Relaxed structures: SrSiO3

In SrSiO3, one Si atom in 8 was replaced by Cr or Nb. All runs used one cell of 40 atoms, in which the atoms and the lattice relaxed.

SrSiO3 (Pm-3m), relaxed in vdW-DF2 (VASP):
{"group": "Pm-3m", "cell": {"a": 3.752}, "sites": [["O", "3c", 0, 0.5, 0.5], ["Si", "1b", 0.5, 0.5, 0.5], ["Sr", "1a", 0, 0, 0]]}

Cr substituting for Si in SrSiO3 (Pm-3m), 1 in 8, spin-polarized, relaxed in r2SCAN (our DFT code):
{"group": "Pm-3m", "cell": {"a": 7.363}, "sites": [["Cr", "1a", 0, 0, 0], ["O", "6e", 0, 0, 0.2616], ["O", "6f", 0.251, 0.5, 0.5], ["O", "12h", 0, 0.252, 0.5], ["Si", "1b", 0.5, 0.5, 0.5], ["Si", "3c", 0, 0.5, 0.5], ["Si", "3d", 0, 0, 0.5], ["Sr", "8g", 0.2513, 0.2513, 0.2513]]}

Cr substituting for Si in SrSiO3 (Pm-3m), 1 in 8, spin-polarized, relaxed in PBEsol (our DFT code):
{"group": "Pm-3m", "cell": {"a": 7.345}, "sites": [["Cr", "1a", 0, 0, 0], ["O", "6e", 0, 0, 0.26], ["O", "6f", 0.2508, 0.5, 0.5], ["O", "12h", 0, 0.2516, 0.5], ["Si", "1b", 0.5, 0.5, 0.5], ["Si", "3c", 0, 0.5, 0.5], ["Si", "3d", 0, 0, 0.5], ["Sr", "8g", 0.2511, 0.2511, 0.2511]]}

Cr substituting for Si in SrSiO3 (Pm-3m), 1 in 8, spin-polarized, relaxed in vdW-DF2 (VASP):
{"group": "Pm-3m", "cell": {"a": 7.552}, "sites": [["Cr", "1a", 0, 0, 0], ["O", "6e", 0, 0, 0.2626], ["O", "6f", 0.2513, 0.5, 0.5], ["O", "12h", 0, 0.2525, 0.5], ["Si", "1b", 0.5, 0.5, 0.5], ["Si", "3c", 0, 0.5, 0.5], ["Si", "3d", 0, 0, 0.5], ["Sr", "8g", 0.2516, 0.2516, 0.2516]]}

Nb substituting for Si in SrSiO3 (Pm-3m), 1 in 8, spin-polarized, relaxed in r2SCAN (our DFT code):
{"group": "Pm-3m", "cell": {"a": 7.428}, "sites": [["Nb", "1a", 0, 0, 0], ["O", "6e", 0, 0, 0.2706], ["O", "6f", 0.2527, 0.5, 0.5], ["O", "12h", 0, 0.2542, 0.5], ["Si", "1b", 0.5, 0.5, 0.5], ["Si", "3c", 0, 0.5, 0.5], ["Si", "3d", 0, 0, 0.5], ["Sr", "8g", 0.2546, 0.2546, 0.2546]]}

Nb substituting for Si in SrSiO3 (Pm-3m), 1 in 8, spin-polarized, relaxed in PBEsol (our DFT code):
{"group": "Pm-3m", "cell": {"a": 7.413}, "sites": [["Nb", "1a", 0, 0, 0], ["O", "6e", 0, 0, 0.2696], ["O", "6f", 0.2524, 0.5, 0.5], ["O", "12h", 0, 0.2538, 0.5], ["Si", "1b", 0.5, 0.5, 0.5], ["Si", "3c", 0, 0.5, 0.5], ["Si", "3d", 0, 0, 0.5], ["Sr", "8g", 0.2545, 0.2545, 0.2545]]}

Nb substituting for Si in SrSiO3 (Pm-3m), 1 in 8, spin-polarized, relaxed in vdW-DF2 (VASP):
{"group": "Pm-3m", "cell": {"a": 7.615}, "sites": [["Nb", "1a", 0, 0, 0], ["O", "6e", 0, 0, 0.271], ["O", "6f", 0.2532, 0.5, 0.5], ["O", "12h", 0, 0.2547, 0.5], ["Si", "1b", 0.5, 0.5, 0.5], ["Si", "3c", 0, 0.5, 0.5], ["Si", "3d", 0, 0, 0.5], ["Sr", "8g", 0.2552, 0.2552, 0.2552]]}
